Relaxed structures: Ta3AlC2

In Ta3AlC2, one Ta atom in 24 (3-fold site) was replaced by Na, Cd or In. All runs used one cell of 48 atoms, in which the atoms and the lattice relaxed.

Na substituting for Ta (3-fold site) in Ta3AlC2 (P63/mmc), 1 in 24, relaxed in r2SCAN:
{"group": "P3m1", "cell": {"a": 6.209, "c": 19.17}, "sites": [["Al", "1b", "1/3", "2/3", 0.2476], ["Al", "1b", "1/3", "2/3", 0.7502], ["Al", "3d", 0.3349, 0.1674, 0.7501], ["Al", "3d", 0.3403, 0.1702, 0.2516], ["C", "1a", 0, 0, 0.5688], ["C", "1a", 0, 0, 0.9304], ["C", "1c", "2/3", "1/3", 0.0693], ["C", "1c", "2/3", "1/3", 0.4324], ["C", "3d", 0.0002, 0.5001, 0.5689], ["C", "3d", 0.1666, 0.3332, 0.4325], ["C", "3d", 0.171, 0.342, 0.0664], ["C", "3d", 0.5009, 0.0018, 0.9303], ["Na", "1a", 0, 0, 0.142], ["Ta", "1a", 0, 0, 0.3659], ["Ta", "1b", "1/3", "2/3", 0.501], ["Ta", "1b", "1/3", "2/3", 0.9925], ["Ta", "1c", "2/3", "1/3", 0.6344], ["Ta", "1c", "2/3", "1/3", 0.8673], ["Ta", "3d", 0.0013, 0.5007, 0.3676], ["Ta", "3d", 0.008, 0.504, 0.1294], ["Ta", "3d", 0.1664, 0.3328, 0.8659], ["Ta", "3d", 0.1665, 0.3329, 0.6349], ["Ta", "3d", 0.3329, 0.1664, 0.0015], ["Ta", "3d", 0.333, 0.1665, 0.5002]]}

Na substituting for Ta (3-fold site) in Ta3AlC2 (P63/mmc), 1 in 24, relaxed in PBEsol:
{"group": "P3m1", "cell": {"a": 6.185, "c": 19.081}, "sites": [["Al", "1b", "1/3", "2/3", 0.2475], ["Al", "1b", "1/3", "2/3", 0.7502], ["Al", "3d", 0.3343, 0.1672, 0.7502], ["Al", "3d", 0.3401, 0.17, 0.2515], ["C", "1a", 0, 0, 0.569], ["C", "1a", 0, 0, 0.9303], ["C", "1c", "2/3", "1/3", 0.0692], ["C", "1c", "2/3", "1/3", 0.4322], ["C", "3d", 0.0002, 0.5001, 0.5691], ["C", "3d", 0.1666, 0.3332, 0.4324], ["C", "3d", 0.1705, 0.341, 0.0667], ["C", "3d", 0.5008, 0.0017, 0.9301], ["Na", "1a", 0, 0, 0.1422], ["Ta", "1a", 0, 0, 0.3664], ["Ta", "1b", "1/3", "2/3", 0.5009], ["Ta", "1b", "1/3", "2/3", 0.9932], ["Ta", "1c", "2/3", "1/3", 0.6342], ["Ta", "1c", "2/3", "1/3", 0.8675], ["Ta", "3d", 0.0012, 0.5006, 0.3679], ["Ta", "3d", 0.0075, 0.5038, 0.1289], ["Ta", "3d", 0.1664, 0.3329, 0.8664], ["Ta", "3d", 0.1665, 0.333, 0.6346], ["Ta", "3d", 0.3331, 0.1665, 0.5003], ["Ta", "3d", 0.3332, 0.1666, 0.0009]]}

Cd substituting for Ta (3-fold site) in Ta3AlC2 (P63/mmc), 1 in 24, relaxed in r2SCAN:
{"group": "P3m1", "cell": {"a": 6.199, "c": 19.237}, "sites": [["Al", "1b", "1/3", "2/3", 0.2481], ["Al", "1b", "1/3", "2/3", 0.7497], ["Al", "3d", 0.3346, 0.1673, 0.7497], ["Al", "3d", 0.3526, 0.1763, 0.2534], ["C", "1a", 0, 0, 0.5686], ["C", "1a", 0, 0, 0.9299], ["C", "1c", "2/3", "1/3", 0.068], ["C", "1c", "2/3", "1/3", 0.4326], ["C", "3d", 0.0003, 0.5002, 0.5688], ["C", "3d", 0.1664, 0.3328, 0.4329], ["C", "3d", 0.1697, 0.3395, 0.065], ["C", "3d", 0.5006, 0.0011, 0.9295], ["Cd", "1a", 0, 0, 0.1563], ["Ta", "1a", 0, 0, 0.3661], ["Ta", "1b", "1/3", "2/3", 0.5008], ["Ta", "1b", "1/3", "2/3", 0.9922], ["Ta", "1c", "2/3", "1/3", 0.6341], ["Ta", "1c", "2/3", "1/3", 0.8668], ["Ta", "3d", 0.0021, 0.501, 0.3676], ["Ta", "3d", 0.0087, 0.5044, 0.1289], ["Ta", "3d", 0.1664, 0.3329, 0.6344], ["Ta", "3d", 0.1666, 0.3331, 0.8649], ["Ta", "3d", 0.3329, 0.1664, 0], ["Ta", "3d", 0.3331, 0.1665, 0.5006]]}

Cd substituting for Ta (3-fold site) in Ta3AlC2 (P63/mmc), 1 in 24, relaxed in PBEsol:
{"group": "P3m1", "cell": {"a": 6.174, "c": 19.146}, "sites": [["Al", "1b", "1/3", "2/3", 0.248], ["Al", "1b", "1/3", "2/3", 0.7498], ["Al", "3d", 0.3344, 0.1672, 0.7497], ["Al", "3d", 0.3511, 0.1756, 0.2533], ["C", "1a", 0, 0, 0.5689], ["C", "1a", 0, 0, 0.9297], ["C", "1c", "2/3", "1/3", 0.068], ["C", "1c", "2/3", "1/3", 0.4325], ["C", "3d", 0.0003, 0.5002, 0.569], ["C", "3d", 0.1664, 0.3328, 0.4327], ["C", "3d", 0.1693, 0.3385, 0.0653], ["C", "3d", 0.5004, 0.0009, 0.9294], ["Cd", "1a", 0, 0, 0.1552], ["Ta", "1a", 0, 0, 0.3667], ["Ta", "1b", "1/3", "2/3", 0.5008], ["Ta", "1b", "1/3", "2/3", 0.9929], ["Ta", "1c", "2/3", "1/3", 0.6339], ["Ta", "1c", "2/3", "1/3", 0.8671], ["Ta", "3d", 0.0019, 0.501, 0.3678], ["Ta", "3d", 0.0078, 0.5039, 0.1287], ["Ta", "3d", 0.1665, 0.333, 0.6342], ["Ta", "3d", 0.1666, 0.3332, 0.8654], ["Ta", "3d", 0.3331, 0.1666, 0.5006], ["Ta", "3d", 0.3333, 0.1667, 0.9996]]}

In substituting for Ta (3-fold site) in Ta3AlC2 (P63/mmc), 1 in 24, relaxed in r2SCAN:
{"group": "P3m1", "cell": {"a": 6.197, "c": 19.243}, "sites": [["Al", "1b", "1/3", "2/3", 0.2483], ["Al", "1b", "1/3", "2/3", 0.7498], ["Al", "3d", 0.3348, 0.1674, 0.7497], ["Al", "3d", 0.3543, 0.1772, 0.2542], ["C", "1a", 0, 0, 0.5688], ["C", "1a", 0, 0, 0.9298], ["C", "1c", "2/3", "1/3", 0.0675], ["C", "1c", "2/3", "1/3", 0.4329], ["C", "3d", 0.0004, 0.5002, 0.5689], ["C", "3d", 0.1663, 0.3326, 0.433], ["C", "3d", 0.1691, 0.3382, 0.0647], ["C", "3d", 0.5004, 0.0009, 0.9294], ["In", "1a", 0, 0, 0.1531], ["Ta", "1a", 0, 0, 0.3658], ["Ta", "1b", "1/3", "2/3", 0.5011], ["Ta", "1b", "1/3", "2/3", 0.9938], ["Ta", "1c", "2/3", "1/3", 0.634], ["Ta", "1c", "2/3", "1/3", 0.8667], ["Ta", "3d", 0.0022, 0.5011, 0.3678], ["Ta", "3d", 0.0074, 0.5037, 0.1298], ["Ta", "3d", 0.1665, 0.3329, 0.6344], ["Ta", "3d", 0.1667, 0.3335, 0.8647], ["Ta", "3d", 0.3328, 0.1664, 0.9991], ["Ta", "3d", 0.333, 0.1665, 0.5008]]}

In substituting for Ta (3-fold site) in Ta3AlC2 (P63/mmc), 1 in 24, relaxed in PBEsol:
{"group": "P3m1", "cell": {"a": 6.173, "c": 19.153}, "sites": [["Al", "1b", "1/3", "2/3", 0.2483], ["Al", "1b", "1/3", "2/3", 0.7498], ["Al", "3d", 0.3345, 0.1673, 0.7497], ["Al", "3d", 0.3532, 0.1766, 0.2542], ["C", "1a", 0, 0, 0.5689], ["C", "1a", 0, 0, 0.9295], ["C", "1c", "2/3", "1/3", 0.0676], ["C", "1c", "2/3", "1/3", 0.4327], ["C", "3d", 0.0004, 0.5002, 0.569], ["C", "3d", 0.1663, 0.3325, 0.4329], ["C", "3d", 0.1689, 0.3377, 0.0649], ["C", "3d", 0.5003, 0.0006, 0.9293], ["In", "1a", 0, 0, 0.1523], ["Ta", "1a", 0, 0, 0.3663], ["Ta", "1b", "1/3", "2/3", 0.501], ["Ta", "1b", "1/3", "2/3", 0.9943], ["Ta", "1c", "2/3", "1/3", 0.6338], ["Ta", "1c", "2/3", "1/3", 0.867], ["Ta", "3d", 0.0021, 0.501, 0.3681], ["Ta", "3d", 0.0069, 0.5034, 0.1294], ["Ta", "3d", 0.1665, 0.333, 0.6341], ["Ta", "3d", 0.1668, 0.3335, 0.8652], ["Ta", "3d", 0.3331, 0.1665, 0.5008], ["Ta", "3d", 0.3332, 0.1666, 0.9987]]}
